Crystal record: NaReS4 (I41/amd)

This crystal was derived from CsReO4 (I41/amd) by replacing O by S, then replacing Cs by Na.

PBE: plane-wave DFT (Quantum ESPRESSO), gave the structure
PBE0@PBE: hybrid DFT (GPAW), at the PBE geometry
SevenNet-0: machine-learned potential, relaxed for itself

Computing times, on virtual CPUs of a shared server
Method | k-points | One run
PBE (Quantum ESPRESSO) | 4×4×4 | 2.5 min on 8 CPUs
r2SCAN (VASP) | 4×4×4 | not given
PBE0@PBE (GPAW) | 2×2×2 | not given
SevenNet-0 | n/a | under 1 s on 1 CPU
One run is the wall time to compute the 12-atom cell from scratch, at fixed geometry with those k-points, plus any analysis of its bands, orbitals and charges, which differs between methods.

The cell's proportions changed by 35% as it relaxed. A machine-learned potential finds that this structure, once disturbed, distorts and gains at least 67 meV per atom. Spin-orbit coupling is left out of the properties listed below, though the crystal holds Re. The formation energy's elemental references include the S8 molecule.

The crystal is tetragonal (I41/amd). Its primitive cell in POSCAR format:
NaReS4
1.0
0 -6.9614 0
-6.9614 0 0
3.4807 -3.4807 -7.2425
S Na Re
8 2 2
Direct
0.5884 0.1656 0.3312
0.5844 0.1616 0.8312
0.5844 0.6696 0.8312
0.1616 0.5844 0.1688
0.6696 0.5844 0.1688
0.1656 0.5884 0.6688
0.1656 0.0804 0.6688
0.0804 0.1656 0.3312
0.75 0.75 0.5
0 0 0
0.5 0.5 0
0.25 0.25 0.5

Na has 4 S at 2.95 Å; Re has 4 S at 2.15 Å.

Band gap (eV): PBE gives 0.48, PBE0@PBE gives 1.81
Formation energy (eV/atom): PBE gives −0.400, SevenNet-0 gives −0.310
Volume per atom (Å³): PBE gives 29.25, SevenNet-0 gives 25.86

In PBE the gap is direct; the valence edge is mainly S p; the conduction edge is mainly Re d and S p.

At 0 K, SevenNet-0 finds it unstable, with imaginary vibration at the zone centre (down to 75i cm⁻¹).